Relaxed structures: YGa2

In YGa2, every Ga atom was replaced by B, Si or Ag. Each began in the structure of YGa2, and the atoms and the lattice relaxed within its symmetry.

YAg2 (P6/mmm), unstable to distortion according to a learned potential, relaxed in r2SCAN (VASP):
{"group": "P6/mmm", "cell": {"a": 4.736, "c": 3.379}, "sites": [["Ag", "2d", "1/3", "2/3", 0.5], ["Y", "1a", 0, 0, 0]]}

YAg2 (P6/mmm), held on the lattice of YGa2, relaxed in PBEsol (VASP):
{"group": "P6/mmm", "cell": {"a": 4.161, "c": 4.045}, "sites": [["Ag", "2d", "1/3", "2/3", 0.5], ["Y", "1a", 0, 0, 0]]}

YAg2 (P6/mmm), held on the lattice of YGa2, relaxed in LDA (GPAW):
{"group": "P6/mmm", "cell": {"a": 4.144, "c": 3.965}, "sites": [["Ag", "2d", "1/3", "2/3", 0.5], ["Y", "1a", 0, 0, 0]]}

YAg2 (P6/mmm), held on the lattice of YGa2, relaxed in r2SCAN (VASP):
{"group": "P6/mmm", "cell": {"a": 4.173, "c": 4.145}, "sites": [["Ag", "2d", "1/3", "2/3", 0.5], ["Y", "1a", 0, 0, 0]]}
